Relaxed structures: MnBC

In MnBC, every Mn atom was replaced by Co, Cu or Os. Each began in the structure of MnBC, and the atoms and the lattice relaxed within its symmetry.

CuBC (P-6m2), unstable to distortion according to a learned potential, relaxed in PBE (GPAW):
{"group": "P-6m2", "cell": {"a": 2.731, "c": 3.981}, "sites": [["B", "1f", "2/3", "1/3", 0.5], ["C", "1d", "1/3", "2/3", 0.5], ["Cu", "1a", 0, 0, 0]]}

OsBC (P-6m2), unstable to distortion according to a learned potential, relaxed in PBE (GPAW):
{"group": "P-6m2", "cell": {"a": 2.708, "c": 4.43}, "sites": [["B", "1f", "2/3", "1/3", 0.5], ["C", "1d", "1/3", "2/3", 0.5], ["Os", "1a", 0, 0, 0]]}

OsBC (P-6m2), held on the lattice of MnBC, relaxed in PBE (GPAW):
{"group": "P-6m2", "cell": {"a": 2.774, "c": 3.704}, "sites": [["B", "1f", "2/3", "1/3", 0.5], ["C", "1d", "1/3", "2/3", 0.5], ["Os", "1a", 0, 0, 0]]}
